Relaxed structures: NbPt2SSe5

Hydrostatic pressure was applied to NbPt2SSe5. The atoms and the lattice relaxed at each pressure.

NbPt2SSe5 (P3m1), at 1 GPa, relaxed in r2SCAN+D3(BJ) (VASP):
{"group": "P3m1", "cell": {"a": 3.61, "c": 16.609}, "sites": [["Nb", "1a", 0, 0, 0.9952], ["Pt", "1a", 0, 0, 0.3401], ["Pt", "1a", 0, 0, 0.6673], ["S", "1b", "1/3", "2/3", 0.7402], ["Se", "1b", "1/3", "2/3", 0.0908], ["Se", "1b", "1/3", "2/3", 0.4216], ["Se", "1c", "2/3", "1/3", 0.2582], ["Se", "1c", "2/3", "1/3", 0.5868], ["Se", "1c", "2/3", "1/3", 0.8998]]}

NbPt2SSe5 (P3m1), at 1 GPa, relaxed in rev-vdW-DF2 (VASP):
{"group": "P3m1", "cell": {"a": 3.635, "c": 16.23}, "sites": [["Nb", "1a", 0, 0, 0.9953], ["Pt", "1a", 0, 0, 0.342], ["Pt", "1a", 0, 0, 0.6655], ["S", "1b", "1/3", "2/3", 0.7405], ["Se", "1b", "1/3", "2/3", 0.0938], ["Se", "1b", "1/3", "2/3", 0.4261], ["Se", "1c", "2/3", "1/3", 0.2573], ["Se", "1c", "2/3", "1/3", 0.5825], ["Se", "1c", "2/3", "1/3", 0.8969]]}

NbPt2SSe5 (P3m1), at 2 GPa, relaxed in r2SCAN+D3(BJ) (VASP):
{"group": "P3m1", "cell": {"a": 3.605, "c": 16.265}, "sites": [["Nb", "1a", 0, 0, 0.9953], ["Pt", "1a", 0, 0, 0.3411], ["Pt", "1a", 0, 0, 0.6662], ["S", "1b", "1/3", "2/3", 0.7406], ["Se", "1b", "1/3", "2/3", 0.0928], ["Se", "1b", "1/3", "2/3", 0.4242], ["Se", "1c", "2/3", "1/3", 0.2576], ["Se", "1c", "2/3", "1/3", 0.5843], ["Se", "1c", "2/3", "1/3", 0.898]]}

NbPt2SSe5 (P3m1), at 2 GPa, relaxed in rev-vdW-DF2 (VASP):
{"group": "P3m1", "cell": {"a": 3.629, "c": 15.937}, "sites": [["Nb", "1a", 0, 0, 0.9954], ["Pt", "1a", 0, 0, 0.3425], ["Pt", "1a", 0, 0, 0.6649], ["S", "1b", "1/3", "2/3", 0.7413], ["Se", "1b", "1/3", "2/3", 0.0956], ["Se", "1b", "1/3", "2/3", 0.428], ["Se", "1c", "2/3", "1/3", 0.2563], ["Se", "1c", "2/3", "1/3", 0.5806], ["Se", "1c", "2/3", "1/3", 0.8953]]}

NbPt2SSe5 (P3m1), at 3 GPa, relaxed in r2SCAN+D3(BJ) (VASP):
{"group": "P3m1", "cell": {"a": 3.601, "c": 15.989}, "sites": [["Nb", "1a", 0, 0, 0.9953], ["Pt", "1a", 0, 0, 0.3419], ["Pt", "1a", 0, 0, 0.6654], ["S", "1b", "1/3", "2/3", 0.741], ["Se", "1b", "1/3", "2/3", 0.0944], ["Se", "1b", "1/3", "2/3", 0.4262], ["Se", "1c", "2/3", "1/3", 0.257], ["Se", "1c", "2/3", "1/3", 0.5823], ["Se", "1c", "2/3", "1/3", 0.8965]]}

NbPt2SSe5 (P3m1), at 3 GPa, relaxed in rev-vdW-DF2 (VASP):
{"group": "P3m1", "cell": {"a": 3.623, "c": 15.716}, "sites": [["Nb", "1a", 0, 0, 0.9954], ["Pt", "1a", 0, 0, 0.3428], ["Pt", "1a", 0, 0, 0.6646], ["S", "1b", "1/3", "2/3", 0.742], ["Se", "1b", "1/3", "2/3", 0.0969], ["Se", "1b", "1/3", "2/3", 0.4294], ["Se", "1c", "2/3", "1/3", 0.2555], ["Se", "1c", "2/3", "1/3", 0.5792], ["Se", "1c", "2/3", "1/3", 0.8941]]}
